Trigonal Sr2PtIn6 from first principles

The starting structure is a calculated one from the Alexandria database (agm003506198).

Our DFT code relaxed the cell in r2SCAN, with our DFT code's soft PAW datasets, plane waves to 500 eV, Gaussian smearing of 0.1 eV. A copy was also relaxed with PBEsol (our DFT code) and the machine-learned potential PET-OMat-S.

Computing times, on virtual CPUs of a shared AMD EPYC server
Method | k-points | One run
r2SCAN (our DFT code) | 6×6×6 | 76 s on 1 CPU
r2SCAN (VASP) | 6×6×6 | not given
PBEsol (our DFT code) | 6×6×6 | 45 s on 1 CPU
HSE06 (our DFT code) | 6×6×6 | 65 s on 8 CPUs
HSEsol (our DFT code) | 6×6×6 | 72 s on 8 CPUs
PET-OMat-S | n/a | under 1 s on 1 CPU
One run is the wall time to compute the 9-atom cell from scratch, at fixed geometry with those k-points, plus any analysis of its bands, orbitals and charges, which differs between methods.

The density of states is a broadened average over interpolated bands, and can be 20% or more from the value at the Fermi level itself.

The crystal is trigonal (P-3m1). Its primitive cell in extended XYZ format, in Å:
9
Lattice="6.5137 0 0 -3.2568 5.641 0 0 0 6.4024" pbc="T T T"
Sr 0 3.761 0.957
Sr 3.257 1.88 5.446
In -1.588 4.677 4.387
In 4.845 0.964 2.016
In 0 1.927 4.387
In 3.257 3.714 2.016
In 1.588 4.677 4.387
In 1.669 0.964 2.016
Pt 0 0 0

At 0 K, PBEsol finds no imaginary vibration at the zone centre, though PET-OMat-S finds a vibration that is very soft or unstable.

Property | r2SCAN | PBEsol | PET-OMat-S
Formation energy (eV/atom) | −0.527 | −0.447 | −0.452
Volume per atom (Å³) | 26.14 | 25.36 | 26.95
Bulk modulus (GPa) | n/a | 54 | 44
Density of states at E_F (states/eV per atom) | 0.51 | 0.55 | n/a
Shear modulus (GPa) | n/a | 17 | 14
Debye temperature from elasticity (K) | n/a | 170 | 153
Highest phonon at Γ (cm⁻¹) | n/a | 158 | 154

It has no band gap in r2SCAN. It has none in HSE06 or HSEsol either.